Relaxed structures: GdRh

In GdRh at 4 GPa, every Rh atom was replaced by Cu, Zn or Au. Each began in the structure of GdRh, and the atoms and the lattice relaxed at 4 GPa within its symmetry.

GdCu (Pm-3m), at 4 GPa, spin-polarized, relaxed in PBE (VASP):
{"group": "Pm-3m", "cell": {"a": 3.449}, "sites": [["Cu", "1a", 0, 0, 0], ["Gd", "1b", 0.5, 0.5, 0.5]]}

GdZn (Pm-3m), at 4 GPa, spin-polarized, relaxed in PBE (VASP):
{"group": "Pm-3m", "cell": {"a": 3.53}, "sites": [["Gd", "1b", 0.5, 0.5, 0.5], ["Zn", "1a", 0, 0, 0]]}

GdAu (Pm-3m), at 4 GPa, spin-polarized, relaxed in PBE (VASP):
{"group": "Pm-3m", "cell": {"a": 3.585}, "sites": [["Au", "1a", 0, 0, 0], ["Gd", "1b", 0.5, 0.5, 0.5]]}
